Relaxed structures: SbInSe2Te

Biaxial strain was applied to a sheet of SbInSe2Te in its plane. Positive strain is tensile. Only the atoms relaxed in the strained cells.

A sheet of SbInSe2Te, +0.5% biaxial strain in its plane, relaxed in PBEsol (VASP):
5
Lattice="4.1109 0 0 -2.0555 3.5602 0 0 0 19.8391" pbc="T T F"
Te 0 0 6.615
In 2.055 1.187 8.146
Se 0 2.373 9.907
Sb 0 0 11.713
Se 2.055 1.187 13.194

A sheet of SbInSe2Te, +1% biaxial strain in its plane, relaxed in PBEsol (VASP):
5
Lattice="4.1314 0 0 -2.0657 3.5779 0 0 0 19.8391" pbc="T T F"
Te 0 0 6.634
In 2.066 1.193 8.154
Se 0 2.385 9.909
Sb 0 0 11.705
Se 2.066 1.193 13.174

A sheet of SbInSe2Te, +2% biaxial strain in its plane, relaxed in PBEsol (VASP):
5
Lattice="4.1723 0 0 -2.0861 3.6133 0 0 0 19.8391" pbc="T T F"
Te 0 0 6.671
In 2.086 1.204 8.169
Se 0 2.409 9.913
Sb 0 0 11.689
Se 2.086 1.204 13.134
